Computed properties of SrCuSCl (P4/nmm)

This crystal was built from SrCuSF (P4/nmm) by replacing F by Cl.

Method
HSE06: hybrid DFT (VASP), gave the structure
r2SCAN: meta-GGA DFT (VASP), relaxed for itself
LDA+SOC: all-electron DFT (FLEUR), at the HSE06 geometry
TPSS: meta-GGA DFT (Quantum ESPRESSO), at the HSE06 geometry

Computing times, on virtual CPUs of a shared Intel Xeon server
Method | k-points | One run
HSE06 (VASP) | 4×4×2 | not given
r2SCAN (VASP) | 6×6×3 | not given
LDA+SOC (FLEUR) | 6×6×3 | 14 min on 2 CPUs
TPSS (Quantum ESPRESSO) | 6×6×3 | not given
OFR2 (VASP) | 6×6×3 | not given
CAM-B3LYP (VASP) | 3×3×2 | not given
One run is the wall time to compute the 8-atom cell from scratch, at fixed geometry with those k-points, plus any analysis of its bands, orbitals and charges, which differs between methods. Semilocal runs correct the energies, forces and stresses of HSE06 (VASP) for a coarse k-mesh, and a single run's time leaves them out.

A machine-learned potential finds that this structure, once disturbed, distorts and gains at least 100 meV per atom. The formation energy's elemental references include the S8 molecule. The HSE06 k-mesh is coarse, which can put its gap about 0.05 eV off.

Structure
The crystal is tetragonal, P4/nmm (No. 129, origin choice 1), with a = 4.396 Å, c = 8.804 Å. Its sites are Cl 2b (0, 0, 1/2); S 2c (0, 1/2, 0.130); Cu 2a (0, 0, 0); Sr 2c (1/2, 0, 0.288).

Stability
At 0 K, PBEsol in the program Quantum ESPRESSO finds it unstable, with imaginary vibration at the zone centre (down to 38i cm⁻¹).

Properties
Band gap (eV): HSE06 gives 2.28, r2SCAN gives 1.12, LDA+SOC gives 0.84, TPSS gives 1.17
Formation energy (eV/atom): HSE06 gives −1.510, r2SCAN gives −1.580
Volume per atom (Å³): HSE06 gives 21.27, r2SCAN gives 21.07
Harmonic-mean electron mass (m_e): r2SCAN gives 0.397
Harmonic-mean hole mass (m_e): r2SCAN gives 1.80

In HSE06 the gap is direct; the valence edge is mainly Cu d and S p. CAM-B3LYP typically makes a semiconductor's gap 2.5 eV too wide. The hybrid CAM-B3LYP in the program VASP disagrees on the band gap, giving 5.20 eV. PBEsol in the program Quantum ESPRESSO disagrees on the harmonic-mean hole mass, giving 1.17 m_e.